Relaxed structures: Sr2MgWO6

Films of Sr2MgWO6 with (100) faces were cut to different thicknesses. Each has the bulk's composition, and bare surfaces. The in-plane lattice was held at the bulk's, and all atoms relaxed.

The (100) surface of Sr2MgWO6 (I4/m), 5.6 Å film, relaxed in PBE (VASP):
20
Lattice="8.0517 0 0 0 5.6268 0 0 0 18.3027" pbc="T T F"
O 0 1.736 6.564
O 4.026 4.587 6.98
Sr 2.095 0.156 7.41
Sr 5.957 0.156 7.41
O 0 4.652 8.04
W 0 2.745 8.06
O 1.902 2.859 8.226
O 6.149 2.859 8.226
Mg 4.026 3.135 8.227
O 4.026 1.202 8.754
O 0 1.611 9.549
Mg 0 5.305 10.076
O 2.123 5.581 10.077
O 5.928 5.581 10.077
W 4.026 0.068 10.243
O 4.026 3.788 10.262
Sr 1.931 2.658 10.892
Sr 6.121 2.658 10.892
O 0 3.853 11.322
O 4.026 1.077 11.739

The (100) surface of Sr2MgWO6 (I4/m), 8.4 Å film, relaxed in PBE (VASP):
30
Lattice="8.0517 0 0 0 5.6268 0 0 0 21.1161" pbc="T T F"
O 0 1.418 6.587
O 4.026 4.576 6.642
Sr 2.142 5.589 7.486
Sr 5.909 5.589 7.486
Mg 4.026 2.998 7.772
W 0 2.624 7.942
O 1.922 2.737 7.884
O 6.13 2.737 7.884
O 0 4.502 8.308
O 4.026 1.112 8.941
O 4.026 4.033 9.493
O 0 1.746 9.568
Mg 0 0 10.558
O 2.064 0 10.558
W 4.026 0 10.558
O 5.987 0 10.558
Sr 2.16 2.813 10.558
Sr 5.892 2.813 10.558
O 0 3.881 11.548
O 4.026 1.594 11.623
O 4.026 4.515 12.175
O 0 1.125 12.808
O 1.922 2.89 13.232
O 6.13 2.89 13.232
W 0 3.003 13.174
Mg 4.026 2.628 13.344
Sr 2.142 0.038 13.63
Sr 5.909 0.038 13.63
O 4.026 1.051 14.474
O 0 4.208 14.53

The (100) surface of Sr2MgWO6 (I4/m), 11.3 Å film, relaxed in PBE (VASP):
40
Lattice="8.0517 0 0 0 5.6268 0 0 0 23.9295" pbc="T T F"
O 0 1.436 6.396
O 4.026 4.492 6.656
Sr 2.127 5.564 7.364
Sr 5.925 5.564 7.364
W 0 2.565 7.803
Mg 4.026 2.944 7.829
O 1.933 2.629 7.887
O 6.119 2.629 7.887
O 0 4.437 7.873
O 4.026 1.007 8.912
O 0 1.668 9.443
O 4.026 3.927 9.581
O 2.071 5.573 10.542
W 4.026 5.583 10.5
O 5.98 5.573 10.542
Sr 2.027 2.767 10.61
Sr 6.025 2.767 10.61
Mg 0 0.033 10.672
O 4.026 1.551 11.647
O 0 3.908 11.709
O 4.026 4.532 12.22
O 0 1.263 12.283
Sr 1.999 0.046 13.32
Sr 6.053 0.046 13.32
Mg 4.026 2.78 13.257
W 0 2.857 13.429
O 1.955 2.868 13.387
O 6.097 2.868 13.387
O 0 4.513 14.349
O 4.026 1.145 14.486
O 0 1.806 15.018
O 2.093 0.184 16.042
O 5.959 0.184 16.042
W 4.026 0.248 16.127
O 4.026 4.003 16.057
Mg 0 5.496 16.1
Sr 1.899 2.876 16.565
Sr 6.153 2.876 16.565
O 0 3.948 17.273
O 4.026 1.377 17.533
